Relaxed structures: EuAl2

In EuAl2, every Eu atom was replaced by Ca, Sr or La. Each began in the structure of EuAl2, and the atoms and the lattice relaxed within its symmetry.

LaAl2 (Fd-3m), held on the lattice of EuAl2, relaxed in PBEsol (VASP):
{"group": "Fd-3m", "origin": 2, "cell": {"a": 7.949}, "sites": [["Al", "16c", 0, 0, 0], ["La", "8b", 0.125, 0.125, 0.625]]}
